Computed properties of Ga7P6Sb (R3m)

The starting structure is that of GaP (F-43m), with 1/7 of the P replaced by Sb in one ordered arrangement.

Method
VASP relaxed the cell in r2SCAN, with PBE PAW potentials (P, Ga_d, Sb), a 520 eV cutoff, Gaussian smearing of 0.1 eV. That geometry also served for the hybrid HSE06 (VASP). A copy was also relaxed with PBEsol (VASP) and the machine-learned potential PET-OMat-S.

Computing times, on virtual CPUs of a shared Intel Xeon server
Method | k-points | One run
r2SCAN (VASP) | 7×7×7 | 4 min on 8 CPUs
PBEsol (VASP) | 7×7×7 | 5 min on 4 CPUs
mBEEF (VASP) | 7×7×7 | 8.4 min on 4 CPUs
HSE06 (VASP) | 4×4×4 | 75 min on 16 CPUs
PET-OMat-S | n/a | under 1 s on 1 CPU
One run is the wall time to compute the 14-atom cell from scratch, at fixed geometry with those k-points, plus any analysis of its bands, orbitals and charges, which differs between methods.

Spin-orbit coupling is left out of the properties listed below, though the crystal holds Sb. The formation energy's elemental references include orthorhombic P.

Structure
The crystal is trigonal (R3m). Its primitive cell in POSCAR format:
Ga7P6Sb
1.0
-1.9608 3.3961 0
1.9608 3.3961 0
-1.9608 -1.132 -22.466
P Ga Sb
6 7 1
Direct
0.9611 0.0777 0.1166
0.2481 0.5038 0.2556
0.5351 0.9298 0.3948
0.8221 0.3559 0.5338
0.1091 0.7819 0.6728
0.396 0.208 0.812
0.9958 0.0083 0.0125
0.2832 0.4336 0.1503
0.5701 0.8597 0.2896
0.8571 0.2857 0.4286
0.1441 0.7117 0.5676
0.4311 0.1378 0.7067
0.718 0.5639 0.8459
0.6789 0.6422 0.9632

Properties
Band gap (eV): r2SCAN gives 0.22, HSE06 gives 0.68, PBEsol gives 0.00
Formation energy (eV/atom): r2SCAN gives −0.433, PBEsol gives −0.322, PET-OMat-S gives −0.344
Volume per atom (Å³): r2SCAN gives 21.37, PBEsol gives 21.20, PET-OMat-S gives 22.02
Bulk modulus (GPa): PET-OMat-S gives 68

The r2SCAN gap is so narrow that the bands may be crossed or inverted.

Stability
At 0 K, PET-OMat-S finds no imaginary vibration in a supercell of 56 atoms.